Relaxed structures: In2Al5GaTe4S4

In In2Al5GaTe4S4, a fraction x of the Te atoms was replaced by Se. Every composition used one cell of 16 atoms with 4 of these sites, and the atoms and the lattice relaxed.

In2Al5GaTe3SeS4 (Cm), relaxed in rVV10:
{"group": "Cm", "cell": {"a": 33.606, "b": 3.915, "c": 6.77, "beta": 101.56}, "sites": [["Al", "2a", 0.0732, 0, 0.7383], ["Al", "2a", 0.1514, 0, 0.8223], ["Al", "2a", 0.1557, 0.5, 0.3169], ["Al", "2a", 0.4275, 0.5, 0.2602], ["Al", "2a", 0.4281, 0, 0.7622], ["Ga", "2a", 0.0789, 0.5, 0.2475], ["In", "2a", 0.3458, 0.5, 0.1776], ["In", "2a", 0.3465, 0, 0.6832], ["S", "2a", 0.0469, 0.5, 0.8764], ["S", "2a", 0.0474, 0, 0.383], ["S", "2a", 0.4544, 0.5, 0.6206], ["S", "2a", 0.4546, 0, 0.1219], ["Se", "2a", 0.3033, 0, 0.9701], ["Te", "2a", 0.1948, 0, 0.5323], ["Te", "2a", 0.1961, 0.5, 0.0227], ["Te", "2a", 0.2955, 0.5, 0.4648]]}

In2Al5GaTe3SeS4 (Cm), relaxed in r2SCAN+D3(BJ):
{"group": "Cm", "cell": {"a": 33.706, "b": 3.845, "c": 6.644, "beta": 101.24}, "sites": [["Al", "2a", 0.0729, 0.5, 0.2386], ["Al", "2a", 0.0733, 0, 0.7396], ["Al", "2a", 0.3456, 0, 0.6853], ["Al", "2a", 0.3485, 0.5, 0.1782], ["Al", "2a", 0.426, 0.5, 0.2604], ["Ga", "2a", 0.421, 0, 0.7545], ["In", "2a", 0.1531, 0.5, 0.3162], ["In", "2a", 0.1536, 0, 0.8205], ["S", "2a", 0.0464, 0.5, 0.8788], ["S", "2a", 0.0464, 0, 0.3797], ["S", "2a", 0.4515, 0.5, 0.6183], ["S", "2a", 0.4524, 0, 0.121], ["Se", "2a", 0.1949, 0.5, 0.0268], ["Te", "2a", 0.203, 0, 0.5327], ["Te", "2a", 0.3049, 0, 0.9778], ["Te", "2a", 0.3066, 0.5, 0.4716]]}

In2Al5GaTe2Se2S4 (Cm), relaxed in rVV10 (doubtful: the result may have an error that comes from the set-up or the analysis):
{"group": "Cm", "cell": {"a": 33.366, "b": 3.874, "c": 6.664, "beta": 99.83}, "sites": [["Al", "2a", 0.073, 0, 0.7291], ["Al", "2a", 0.0733, 0.5, 0.2256], ["Al", "2a", 0.3423, 0, 0.7075], ["Al", "2a", 0.3465, 0.5, 0.1973], ["Al", "2a", 0.4249, 0.5, 0.2726], ["Ga", "2a", 0.4193, 0, 0.7628], ["In", "2a", 0.1548, 0, 0.801], ["In", "2a", 0.155, 0.5, 0.2947], ["S", "2a", 0.0449, 0.5, 0.8692], ["S", "2a", 0.046, 0, 0.3708], ["S", "2a", 0.4517, 0.5, 0.6258], ["S", "2a", 0.4518, 0, 0.1299], ["Se", "2a", 0.1971, 0, 0.5013], ["Se", "2a", 0.3106, 0, 0.0101], ["Te", "2a", 0.2078, 0.5, 0.0064], ["Te", "2a", 0.3012, 0.5, 0.4959]]}

In2Al5GaTe2Se2S4 (Cm), relaxed in r2SCAN+D3(BJ):
{"group": "Cm", "cell": {"a": 33.473, "b": 3.804, "c": 6.55, "beta": 99.87}, "sites": [["Al", "2a", 0.076, 0, 0.7316], ["Al", "2a", 0.1537, 0, 0.8078], ["Al", "2a", 0.1565, 0.5, 0.2956], ["Al", "2a", 0.426, 0, 0.7708], ["Al", "2a", 0.4262, 0.5, 0.2677], ["Ga", "2a", 0.0808, 0.5, 0.2387], ["In", "2a", 0.3455, 0, 0.7006], ["In", "2a", 0.3457, 0.5, 0.1961], ["S", "2a", 0.049, 0.5, 0.8748], ["S", "2a", 0.0494, 0, 0.3755], ["S", "2a", 0.4532, 0.5, 0.6264], ["S", "2a", 0.4541, 0, 0.1278], ["Se", "2a", 0.1885, 0.5, 0.9954], ["Se", "2a", 0.3042, 0.5, 0.4949], ["Te", "2a", 0.1973, 0, 0.507], ["Te", "2a", 0.294, 0, 0.9892]]}

In2Al5GaTeSe3S4 (Cm), relaxed in rVV10:
{"group": "Cm", "cell": {"a": 33.397, "b": 3.821, "c": 6.599, "beta": 101.34}, "sites": [["Al", "2a", 0.0738, 0, 0.7413], ["Al", "2a", 0.0742, 0.5, 0.2396], ["Al", "2a", 0.3401, 0, 0.6758], ["Al", "2a", 0.3442, 0.5, 0.1767], ["Al", "2a", 0.423, 0.5, 0.2589], ["Ga", "2a", 0.4174, 0, 0.7481], ["In", "2a", 0.1558, 0, 0.8229], ["In", "2a", 0.1562, 0.5, 0.3208], ["S", "2a", 0.0451, 0.5, 0.8782], ["S", "2a", 0.0457, 0, 0.3788], ["S", "2a", 0.4505, 0, 0.1192], ["S", "2a", 0.4507, 0.5, 0.6171], ["Se", "2a", 0.1998, 0, 0.5329], ["Se", "2a", 0.3069, 0.5, 0.4727], ["Se", "2a", 0.3074, 0, 0.9776], ["Te", "2a", 0.2092, 0.5, 0.0395]]}

In2Al5GaTeSe3S4 (Cm), relaxed in r2SCAN+D3(BJ):
{"group": "Cm", "cell": {"a": 33.454, "b": 3.755, "c": 6.484, "beta": 101.12}, "sites": [["Al", "2a", 0.0747, 0, 0.7423], ["Al", "2a", 0.0749, 0.5, 0.2403], ["Al", "2a", 0.3411, 0, 0.6768], ["Al", "2a", 0.344, 0.5, 0.1763], ["Al", "2a", 0.4222, 0.5, 0.2572], ["Ga", "2a", 0.4173, 0, 0.7491], ["In", "2a", 0.1555, 0, 0.8226], ["In", "2a", 0.1557, 0.5, 0.3205], ["S", "2a", 0.0461, 0.5, 0.8789], ["S", "2a", 0.0466, 0, 0.3798], ["S", "2a", 0.4496, 0.5, 0.6176], ["S", "2a", 0.4498, 0, 0.1165], ["Se", "2a", 0.1982, 0, 0.5312], ["Se", "2a", 0.3083, 0, 0.9776], ["Se", "2a", 0.3083, 0.5, 0.4748], ["Te", "2a", 0.2077, 0.5, 0.0385]]}

In2Al5GaSe4S4 (Cm), relaxed in rVV10:
{"group": "Cm", "cell": {"a": 32.994, "b": 3.781, "c": 6.55, "beta": 101.41}, "sites": [["Al", "2a", 0.076, 0.5, 0.9092], ["Al", "2a", 0.076, 0, 0.4084], ["Al", "2a", 0.3378, 0, 0.0021], ["Al", "2a", 0.3419, 0.5, 0.5113], ["Al", "2a", 0.4218, 0.5, 0.5871], ["Ga", "2a", 0.4161, 0, 0.0852], ["In", "2a", 0.1592, 0.5, 0.9932], ["In", "2a", 0.1593, 0, 0.4927], ["S", "2a", 0.0465, 0.5, 0.2129], ["S", "2a", 0.0467, 0, 0.7128], ["S", "2a", 0.4502, 0.5, 0.284], ["S", "2a", 0.4504, 0, 0.7826], ["Se", "2a", 0.2048, 0, 0.8716], ["Se", "2a", 0.2049, 0.5, 0.3717], ["Se", "2a", 0.304, 0, 0.6344], ["Se", "2a", 0.3042, 0.5, 0.1409]]}

In2Al5GaSe4S4 (Cm), relaxed in r2SCAN+D3(BJ):
{"group": "Cm", "cell": {"a": 33.046, "b": 3.715, "c": 6.434, "beta": 101.23}, "sites": [["Al", "2a", 0.0768, 0.5, 0.2434], ["Al", "2a", 0.0769, 0, 0.7438], ["Al", "2a", 0.3389, 0, 0.6747], ["Al", "2a", 0.3417, 0.5, 0.1724], ["Al", "2a", 0.421, 0.5, 0.2549], ["Ga", "2a", 0.416, 0, 0.7479], ["In", "2a", 0.1589, 0.5, 0.3256], ["In", "2a", 0.1589, 0, 0.8256], ["S", "2a", 0.0475, 0.5, 0.8808], ["S", "2a", 0.0476, 0, 0.3811], ["S", "2a", 0.4491, 0.5, 0.6167], ["S", "2a", 0.4497, 0, 0.1155], ["Se", "2a", 0.2034, 0.5, 0.0369], ["Se", "2a", 0.2034, 0, 0.5368], ["Se", "2a", 0.3049, 0, 0.9737], ["Se", "2a", 0.3054, 0.5, 0.47]]}
